Relaxed structures from a DFT study of I on Te's site in Sb2Te3 (R-3m)

They can include metastable forms and reference structures, such as a clean host or a free molecule. Learned potentials proposed many of the starting structures, and made any amorphous part.

A periodic cell (ISb20Te29, charge +1), relaxed in r2SCAN+rVV10:
50
Lattice="10.7161 -3.7122 0 -4.2864 2.4748 -10.3073 0 14.8487 0" pbc="T T T"
Te -2.146 13.622 -10.306
Sb 2.156 1.246 -8.36
Sb 4.266 4.949 -8.372
Sb -2.123 8.663 -8.372
Sb -0.012 12.373 -8.377
Sb -0.007 4.934 -8.344
Sb 2.161 8.636 -8.346
Sb 6.429 8.648 -8.344
Sb 6.431 1.334 -8.188
Sb 4.226 12.318 -8.239
Sb -2.073 16.047 -8.221
Te 2.123 3.725 -6.654
Te -0.009 7.437 -6.656
Te 4.273 7.423 -6.653
Te -2.151 11.14 -6.661
Te 4.244 0.025 -6.592
Te -2.148 3.746 -6.591
Te 6.409 3.777 -6.601
Te 2.097 11.138 -6.621
Te 6.407 11.128 -6.602
Te 0.004 14.858 -6.595
Te 6.426 -1.252 -3.72
Te 0.025 2.482 -3.716
Te 4.33 2.466 -3.699
Te 8.581 2.467 -3.66
Te 2.156 6.185 -3.667
Te 6.44 6.173 -3.663
Te 0.025 9.838 -3.72
Te 4.311 9.884 -3.666
Te 8.58 9.863 -3.73
Te 2.187 13.583 -3.724
Sb 8.505 -2.438 -2.096
Sb 2.205 1.284 -2.076
Sb 0.001 12.278 -2.126
Sb 8.551 4.944 -1.954
Sb 0 4.957 -1.975
Sb 4.269 4.971 -1.975
Sb 2.167 8.662 -1.954
Sb 6.44 8.678 -1.972
Sb 6.44 1.232 -1.943
Sb 4.273 12.36 -1.949
I 0.002 0 -0.002
Te 4.273 -0.005 0.001
Te 8.574 -0.013 -0.013
Te 2.133 3.698 -0.01
Te 6.427 3.709 -0.007
Te 0.001 7.424 -0.005
Te 4.292 7.426 -0.006
Te 8.584 7.436 0
Te 6.444 11.14 -0.012

A periodic cell (ISb20Te29, charge +1), relaxed in r2SCAN+rVV10:
50
Lattice="10.7161 -3.7122 0 -4.2864 2.4748 -10.3073 0 14.8487 0" pbc="T T T"
Te -0.003 2.474 -10.302
Te 4.295 2.477 -10.292
Sb 2.171 1.232 -8.352
Sb -2.137 8.662 -8.363
Sb 4.296 12.361 -8.364
Sb 6.436 1.261 -8.341
Sb -0.006 4.943 -8.337
Sb 4.286 4.92 -8.326
Sb 6.383 8.605 -8.323
Sb 2.133 8.719 -8.282
Sb -0.003 12.355 -8.35
Sb -2.071 16.064 -8.267
Te 4.265 0.005 -6.664
Te 6.412 11.108 -6.689
Te -2.149 3.743 -6.646
Te 2.123 3.724 -6.63
Te 6.422 3.734 -6.642
Te -0.017 7.449 -6.633
Te 4.25 7.436 -6.62
Te -2.166 11.151 -6.643
Te 2.119 11.179 -6.617
Te 0.002 14.842 -6.618
I 6.452 -1.251 -3.695
Te 0.042 2.437 -3.661
Te 4.328 2.493 -3.661
Te 8.581 2.48 -3.667
Te 2.143 6.149 -3.731
Te 6.45 6.178 -3.703
Te 0.03 9.853 -3.734
Te 4.285 9.884 -3.661
Te 8.596 9.885 -3.677
Te 2.162 13.582 -3.679
Sb 2.183 1.243 -1.987
Sb 0 4.952 -1.991
Sb 4.265 4.982 -2.007
Sb 8.586 4.973 -2.007
Sb 2.127 8.624 -2.004
Sb 6.428 8.661 -1.987
Sb -0.015 12.338 -2.039
Sb 8.725 -2.562 -1.856
Sb 6.425 1.408 -1.852
Sb 4.163 12.295 -1.861
Te 2.151 3.712 -0.01
Te 6.438 3.742 -0.03
Te -0.001 7.412 -0.022
Te 4.286 7.428 -0.009
Te 8.579 7.424 -0.013
Te 2.129 11.125 -0.038
Te 6.426 11.132 -0.004
Te 0.017 14.831 -0.041

A periodic cell (ISb38Te56, charge +1), relaxed in r2SCAN+rVV10:
95
Lattice="-4.2864 9.8991 -10.3073 -15.0026 3.7122 0 -4.2864 12.3739 10.3073" pbc="T T T"
Te -4.287 9.901 -10.298
Sb -17.177 12.36 -8.349
Sb -12.839 12.383 -8.335
Sb -8.574 12.361 -8.337
Te -4.288 7.41 -6.638
Te -10.709 11.138 -6.625
Te -6.44 11.148 -6.638
Te -15.004 11.155 -6.607
Te -17.144 14.843 -6.622
Te -12.863 14.837 -6.606
Te -8.565 14.849 -6.612
Te -10.723 6.177 -3.675
Te -12.86 9.897 -3.683
I -4.276 9.911 -3.709
Te -10.691 13.612 -3.669
Te -12.856 17.317 -3.665
Te -8.577 17.333 -3.68
Te -6.447 6.179 -3.645
Te -17.125 9.898 -3.634
Te -8.581 9.879 -3.642
Te -14.98 13.601 -3.631
Te -6.414 13.634 -3.635
Te -17.149 17.351 -3.63
Sb -12.858 4.945 -1.965
Sb -8.591 4.914 -1.984
Sb -4.287 4.959 -1.969
Sb -14.988 8.624 -1.979
Sb -10.749 8.664 -1.983
Sb -12.814 12.382 -1.976
Sb -8.563 12.369 -1.953
Sb -14.99 16.1 -1.956
Sb -10.703 16.086 -1.956
Sb -6.449 16.114 -1.988
Sb -17.114 19.841 -1.977
Sb -12.851 19.793 -1.967
Sb -8.57 19.806 -1.965
Sb -6.572 8.576 -1.835
Sb -16.995 12.3 -1.824
Sb -19.271 16.258 -1.826
Te -10.715 3.714 0.014
Te -6.435 3.717 0.014
Te -2.137 3.713 0.014
Te -12.85 7.422 0.016
Te -8.57 7.425 -0.022
Te -4.283 7.417 0.038
Te -14.991 11.134 -0.013
Te -10.711 11.129 0.018
Te -6.43 11.137 0.044
Te -12.849 14.845 0.01
Te -8.563 14.846 0.005
Te -17.131 14.856 0.037
Te -19.28 18.574 -0.012
Te -15 18.569 0.01
Te -10.716 18.56 0.007
Te -21.425 22.275 0.017
Te -17.146 22.28 0.016
Te -12.86 22.274 0.008
Sb -10.767 6.126 2.036
Sb -15.025 6.197 1.962
Sb -6.407 6.18 2.009
Sb -17.152 9.893 2.003
Sb -8.543 9.922 1.998
Sb -4.27 9.903 1.999
Sb -14.995 13.622 2.011
Sb -10.715 13.615 1.967
Sb -6.429 13.609 2.005
Sb -17.125 17.323 2.01
Sb -12.843 17.334 1.976
Sb -8.574 17.318 1.976
Sb -15.004 21.039 1.981
Sb -10.723 21.033 1.987
Sb -12.799 9.856 2.055
Sb -19.288 21.101 2.065
Te -10.706 8.647 3.715
Te -15 8.654 3.696
Te -6.426 8.664 3.7
Te -17.135 12.376 3.7
Te -12.842 12.371 3.689
Te -8.564 12.38 3.691
Te -19.28 16.093 3.698
Te -14.989 16.091 3.695
Te -10.714 16.089 3.682
Te -6.434 16.098 3.702
Te -17.138 19.809 3.704
Te -12.856 19.803 3.685
Te -6.428 11.139 6.642
Te -14.998 11.15 6.632
Te -10.7 11.153 6.635
Te -17.146 14.848 6.64
Te -12.862 14.836 6.63
Te -8.573 14.854 6.639
Te -19.287 18.545 6.627
Sb -15.006 13.607 8.338
Sb -6.441 13.615 8.333
Sb -10.713 13.623 8.353

A periodic cell (ISb20Te29, charge +1), relaxed in HSE06:
50
Lattice="10.7161 -3.7122 0 -4.2864 2.4748 -10.3073 0 14.8487 0" pbc="T T T"
Te -0.002 2.478 -10.303
Te 4.295 2.476 -10.291
Sb 2.179 1.225 -8.362
Sb -2.137 8.658 -8.37
Sb 0 12.351 -8.357
Sb 4.3 12.357 -8.37
Sb 6.439 1.26 -8.346
Sb -0.009 4.936 -8.339
Sb 4.293 4.911 -8.33
Sb 6.38 8.611 -8.323
Sb 2.132 8.716 -8.289
Sb -2.071 16.064 -8.27
Te 4.273 0.002 -6.688
Te -2.141 3.728 -6.667
Te 2.132 3.715 -6.666
Te 6.421 3.722 -6.668
Te -0.012 7.444 -6.667
Te 4.257 7.44 -6.654
Te -2.166 11.149 -6.676
Te 6.42 11.113 -6.7
Te 2.124 11.162 -6.657
Te -0.007 14.844 -6.65
I 6.45 -1.247 -3.693
Te 2.142 6.155 -3.692
Te 6.446 6.186 -3.671
Te 0.023 9.863 -3.695
Te 0.042 2.438 -3.631
Te 4.323 2.501 -3.632
Te 8.584 2.487 -3.636
Te 4.281 9.884 -3.63
Te 8.599 9.887 -3.648
Te 2.148 13.585 -3.644
Sb 2.184 1.249 -1.984
Sb 0 4.952 -1.986
Sb 4.263 4.986 -2.003
Sb 8.583 4.976 -2.003
Sb 2.125 8.629 -1.999
Sb 6.426 8.666 -1.982
Sb -0.021 12.341 -2.034
Sb 8.74 -2.571 -1.843
Sb 6.423 1.43 -1.843
Sb 4.146 12.288 -1.85
Te 2.151 3.712 -0.009
Te 6.439 3.729 -0.035
Te 0 7.413 -0.023
Te 4.284 7.428 -0.008
Te 8.576 7.423 -0.016
Te 2.139 11.129 -0.042
Te 6.427 11.13 -0.005
Te 0.002 14.84 -0.048

A periodic cell (ISb20Te29, net moment 1 μB), relaxed in HSE06:
50
Lattice="10.7161 -3.7122 0 -4.2864 2.4748 -10.3073 0 14.8487 0" pbc="T T T"
Te -0.002 2.48 -10.297
Te 4.3 2.479 -10.286
Sb 2.179 1.23 -8.365
Sb -2.132 8.657 -8.375
Sb 0.002 12.352 -8.361
Sb 4.298 12.359 -8.371
Sb 6.44 1.255 -8.349
Sb -0.003 4.936 -8.34
Sb 4.296 4.913 -8.331
Sb 6.384 8.612 -8.333
Sb 2.14 8.711 -8.304
Sb -2.073 16.072 -8.274
Te 4.268 0.004 -6.698
Te -2.146 3.729 -6.677
Te 2.128 3.716 -6.674
Te 6.42 3.722 -6.68
Te 4.255 7.442 -6.667
Te -0.013 7.452 -6.679
Te -2.168 11.149 -6.692
Te 6.416 11.107 -6.718
Te 2.117 11.162 -6.673
Te -0.008 14.848 -6.666
I 6.453 -1.256 -3.696
Te 2.146 6.154 -3.681
Te 6.449 6.184 -3.662
Te 0.022 9.86 -3.684
Te 0.047 2.435 -3.621
Te 4.332 2.494 -3.622
Te 8.583 2.483 -3.624
Te 4.281 9.891 -3.619
Te 8.602 9.895 -3.632
Te 2.151 13.581 -3.632
Sb 2.184 1.248 -1.978
Sb 0.001 4.954 -1.98
Sb 4.262 4.985 -1.996
Sb 8.578 4.973 -1.995
Sb 2.119 8.631 -1.991
Sb 6.425 8.67 -1.979
Sb -0.023 12.339 -2.025
Sb 8.737 -2.561 -1.835
Sb 6.424 1.418 -1.837
Sb 4.144 12.29 -1.846
Te 2.152 3.712 -0.01
Te 6.432 3.731 -0.034
Te -0.002 7.41 -0.024
Te 4.286 7.428 -0.011
Te 8.573 7.425 -0.014
Te 2.134 11.127 -0.038
Te 6.429 11.128 -0.005
Te 0.004 14.833 -0.047

A periodic cell (ISb20Te29, charge +1), relaxed in DD-RSH-CAM:
50
Lattice="10.7161 -3.7122 0 -4.2864 2.4748 -10.3073 0 14.8487 0" pbc="T T T"
Te -0.003 2.478 -10.302
Te 4.295 2.476 -10.291
Sb 2.176 1.227 -8.354
Sb -2.137 8.659 -8.362
Sb 4.299 12.359 -8.363
Sb 6.438 1.26 -8.339
Sb -0.007 4.939 -8.333
Sb 4.291 4.915 -8.322
Sb 6.381 8.611 -8.318
Sb 2.132 8.715 -8.281
Sb 0 12.354 -8.349
Sb -2.073 16.066 -8.264
Te 4.27 0.003 -6.658
Te 6.417 11.11 -6.673
Te -2.143 3.735 -6.637
Te 2.128 3.717 -6.632
Te 6.421 3.726 -6.638
Te -0.015 7.444 -6.633
Te 4.253 7.438 -6.619
Te -2.166 11.15 -6.644
Te 2.123 11.169 -6.623
Te -0.005 14.843 -6.617
I 6.452 -1.249 -3.717
Te 0.041 2.437 -3.663
Te 4.327 2.496 -3.662
Te 8.583 2.483 -3.668
Te 2.143 6.153 -3.728
Te 6.448 6.184 -3.705
Te 0.025 9.859 -3.729
Te 4.284 9.887 -3.662
Te 8.598 9.889 -3.679
Te 2.155 13.584 -3.678
Sb 2.183 1.247 -1.99
Sb 0.001 4.951 -1.994
Sb 4.264 4.984 -2.01
Sb 8.582 4.974 -2.01
Sb 2.126 8.628 -2.007
Sb 6.427 8.665 -1.989
Sb -0.019 12.34 -2.042
Sb 8.733 -2.567 -1.851
Sb 6.424 1.419 -1.851
Sb 4.154 12.292 -1.859
Te 2.151 3.711 -0.009
Te 6.439 3.735 -0.034
Te -0.001 7.413 -0.024
Te 4.285 7.428 -0.009
Te 8.577 7.424 -0.015
Te 2.133 11.127 -0.041
Te 6.427 11.131 -0.005
Te 0.008 14.836 -0.048

A periodic cell (ISb20Te29, net moment 1 μB), relaxed in DD-RSH-CAM:
50
Lattice="10.7161 -3.7122 0 -4.2864 2.4748 -10.3073 0 14.8487 0" pbc="T T T"
Te -0.003 2.48 -10.296
Te 4.3 2.48 -10.285
Sb 2.175 1.231 -8.357
Sb -2.133 8.658 -8.366
Sb 0.001 12.355 -8.354
Sb 4.297 12.361 -8.364
Sb 6.439 1.254 -8.342
Sb -0.002 4.939 -8.333
Sb 4.293 4.917 -8.323
Sb 6.384 8.611 -8.328
Sb 2.139 8.71 -8.297
Sb -2.076 16.074 -8.267
Te 4.265 0.005 -6.667
Te -2.168 11.15 -6.659
Te 6.413 11.103 -6.69
Te -2.146 3.733 -6.646
Te 2.124 3.715 -6.641
Te 6.419 3.724 -6.649
Te 4.252 7.441 -6.631
Te -0.016 7.451 -6.644
Te 2.116 11.165 -6.64
Te -0.006 14.846 -6.632
I 6.454 -1.258 -3.722
Te 0.045 2.434 -3.654
Te 4.336 2.492 -3.651
Te 8.581 2.481 -3.655
Te 2.147 6.153 -3.717
Te 6.451 6.182 -3.697
Te 0.024 9.858 -3.717
Te 8.602 9.9 -3.663
Te 2.157 13.582 -3.666
Te 4.284 9.896 -3.65
Sb 2.184 1.245 -1.985
Sb 0.002 4.953 -1.988
Sb 4.264 4.984 -2.004
Sb 8.578 4.972 -2.002
Sb 2.121 8.63 -1.999
Sb 6.426 8.669 -1.987
Sb -0.021 12.339 -2.032
Sb 4.154 12.295 -1.855
Sb 8.73 -2.557 -1.844
Sb 6.426 1.407 -1.846
Te 2.152 3.712 -0.01
Te 6.432 3.736 -0.033
Te -0.003 7.41 -0.025
Te 4.287 7.428 -0.012
Te 8.574 7.426 -0.014
Te 2.13 11.125 -0.037
Te 6.429 11.127 -0.006
Te 0.01 14.83 -0.047
